Relaxed structures: Mg4Ag3Au

Biaxial strain was applied to Mg4Ag3Au in the (001) plane. Positive strain is tensile. The atoms and the rest of the lattice relaxed, so that the only stress is the imposed one.

Mg4Ag3Au (Im-3m), relaxed in rSCAN (VASP):
{"group": "Im-3m", "cell": {"a": 6.576}, "sites": [["Ag", "6b", 0, 0, 0.5], ["Au", "2a", 0, 0, 0], ["Mg", "8c", 0.25, 0.25, 0.25]]}

Mg4Ag3Au (Im-3m), -0.75% biaxial strain in the (001) plane, relaxed in r2SCAN (our DFT code) (doubtful: the k-mesh, or the interpolation on it, may be too coarse):
{"group": "I4/mmm", "cell": {"a": 6.535, "c": 6.638}, "sites": [["Ag", "2b", 0, 0, 0.5], ["Ag", "4c", 0, 0.5, 0], ["Au", "2a", 0, 0, 0], ["Mg", "8f", 0.25, 0.25, 0.25]]}

Mg4Ag3Au (Im-3m), -0.75% biaxial strain in the (001) plane, relaxed in PBEsol (our DFT code) (doubtful: the k-mesh, or the interpolation on it, may be too coarse):
{"group": "I4/mmm", "cell": {"a": 6.499, "c": 6.61}, "sites": [["Ag", "2b", 0, 0, 0.5], ["Ag", "4c", 0, 0.5, 0], ["Au", "2a", 0, 0, 0], ["Mg", "8f", 0.25, 0.25, 0.25]]}

Mg4Ag3Au (Im-3m), -1.5% biaxial strain in the (001) plane, relaxed in r2SCAN (our DFT code) (doubtful: the k-mesh, or the interpolation on it, may be too coarse):
{"group": "I4/mmm", "cell": {"a": 6.485, "c": 6.728}, "sites": [["Ag", "2b", 0, 0, 0.5], ["Ag", "4c", 0, 0.5, 0], ["Au", "2a", 0, 0, 0], ["Mg", "8f", 0.25, 0.25, 0.25]]}

Mg4Ag3Au (Im-3m), -1.5% biaxial strain in the (001) plane, relaxed in PBEsol (our DFT code) (doubtful: the k-mesh, or the interpolation on it, may be too coarse):
{"group": "I4/mmm", "cell": {"a": 6.45, "c": 6.7}, "sites": [["Ag", "2b", 0, 0, 0.5], ["Ag", "4c", 0, 0.5, 0], ["Au", "2a", 0, 0, 0], ["Mg", "8f", 0.25, 0.25, 0.25]]}

Mg4Ag3Au (Im-3m), -2.25% biaxial strain in the (001) plane, relaxed in r2SCAN (our DFT code):
{"group": "I4/mmm", "cell": {"a": 6.436, "c": 6.805}, "sites": [["Ag", "2b", 0, 0, 0.5], ["Ag", "4c", 0, 0.5, 0], ["Au", "2a", 0, 0, 0], ["Mg", "8f", 0.25, 0.25, 0.25]]}

Mg4Ag3Au (Im-3m), -2.25% biaxial strain in the (001) plane, relaxed in PBEsol (our DFT code):
{"group": "I4/mmm", "cell": {"a": 6.401, "c": 6.777}, "sites": [["Ag", "2b", 0, 0, 0.5], ["Ag", "4c", 0, 0.5, 0], ["Au", "2a", 0, 0, 0], ["Mg", "8f", 0.25, 0.25, 0.25]]}

Mg4Ag3Au (Im-3m), -2.25% biaxial strain in the (001) plane, relaxed in rSCAN (VASP):
{"group": "I4/mmm", "cell": {"a": 6.428, "c": 6.797}, "sites": [["Ag", "2b", 0, 0, 0.5], ["Ag", "4c", 0, 0.5, 0], ["Au", "2a", 0, 0, 0], ["Mg", "8f", 0.25, 0.25, 0.25]]}

Mg4Ag3Au (Im-3m), -2.25% biaxial strain in the (001) plane, other dimensions held, relaxed in r2SCAN (our DFT code):
{"group": "I4/mmm", "cell": {"a": 6.436, "c": 6.584}, "sites": [["Ag", "2b", 0, 0, 0.5], ["Ag", "4c", 0, 0.5, 0], ["Au", "2a", 0, 0, 0], ["Mg", "8f", 0.25, 0.25, 0.25]]}

Mg4Ag3Au (Im-3m), -2.25% biaxial strain in the (001) plane, other dimensions held, relaxed in PBEsol (our DFT code):
{"group": "I4/mmm", "cell": {"a": 6.401, "c": 6.548}, "sites": [["Ag", "2b", 0, 0, 0.5], ["Ag", "4c", 0, 0.5, 0], ["Au", "2a", 0, 0, 0], ["Mg", "8f", 0.25, 0.25, 0.25]]}
